Relaxed structures: InGa3P2As2

In InGa3P2As2, every In atom was replaced by Al or Sb. Each began in the structure of InGa3P2As2, and the atoms and the lattice relaxed within its symmetry.

InGa3P2As2 (R3m), relaxed in r2SCAN (VASP):
{"group": "R3m", "cell": {"a": 4.002, "c": 39.496}, "sites": [["As", "3a", 0, 0, 0.442], ["As", "3a", 0, 0, 0.9363], ["Ga", "3a", 0, 0, 0.2488], ["Ga", "3a", 0, 0, 0.5037], ["Ga", "3a", 0, 0, 0.9984], ["In", "3a", 0, 0, 0.7482], ["P", "3a", 0, 0, 0.1889], ["P", "3a", 0, 0, 0.6836]]}

InGa3P2As2 (R3m), relaxed in PBEsol (VASP):
{"group": "R3m", "cell": {"a": 3.992, "c": 39.412}, "sites": [["As", "3a", 0, 0, 0.0637], ["As", "3a", 0, 0, 0.558], ["Ga", "3a", 0, 0, 0.0015], ["Ga", "3a", 0, 0, 0.4962], ["Ga", "3a", 0, 0, 0.7513], ["In", "3a", 0, 0, 0.252], ["P", "3a", 0, 0, 0.3164], ["P", "3a", 0, 0, 0.8111]]}

AlGa3P2As2 (R3m), relaxed in r2SCAN (VASP):
{"group": "R3m", "cell": {"a": 3.932, "c": 38.534}, "sites": [["Al", "3a", 0, 0, 0.7489], ["As", "3a", 0, 0, 0.4376], ["As", "3a", 0, 0, 0.9375], ["Ga", "3a", 0, 0, 0.0011], ["Ga", "3a", 0, 0, 0.2488], ["Ga", "3a", 0, 0, 0.5013], ["P", "3a", 0, 0, 0.1875], ["P", "3a", 0, 0, 0.6875]]}

AlGa3P2As2 (R3m), relaxed in PBEsol (VASP):
{"group": "R3m", "cell": {"a": 3.927, "c": 38.506}, "sites": [["Al", "3a", 0, 0, 0.2512], ["As", "3a", 0, 0, 0.0625], ["As", "3a", 0, 0, 0.5622], ["Ga", "3a", 0, 0, 0.4986], ["Ga", "3a", 0, 0, 0.7513], ["Ga", "3a", 0, 0, 0.999], ["P", "3a", 0, 0, 0.3127], ["P", "3a", 0, 0, 0.8125]]}

SbGa3P2As2 (R3m), unstable to distortion according to a learned potential, relaxed in PBEsol (VASP):
{"group": "R3m", "cell": {"a": 3.901, "c": 42.636}, "sites": [["As", "3a", 0, 0, 0.4495], ["As", "3a", 0, 0, 0.9347], ["Ga", "3a", 0, 0, 0.2482], ["Ga", "3a", 0, 0, 0.5087], ["Ga", "3a", 0, 0, 0.9931], ["P", "3a", 0, 0, 0.1922], ["P", "3a", 0, 0, 0.6764], ["Sb", "3a", 0, 0, 0.7471]]}
